Relaxed structures: SiSn

In SiSn, every Si atom was replaced by Ti or Ta. Each began in the structure of SiSn, and the atoms and the lattice relaxed within its symmetry.

TiSn (P63/mmc), unstable to distortion according to a learned potential, relaxed in PBEsol (VASP):
{"group": "P6_3/mmc", "cell": {"a": 4.826, "c": 9.706}, "sites": [["Sn", "4f", "1/3", "2/3", 0.0889], ["Ti", "4e", 0, 0, 0.119]]}

TaSn (P63/mmc), unstable to distortion according to a learned potential, relaxed in PBEsol (VASP):
{"group": "P6_3/mmc", "cell": {"a": 4.841, "c": 10.209}, "sites": [["Sn", "4f", "1/3", "2/3", 0.0943], ["Ta", "4e", 0, 0, 0.1199]]}
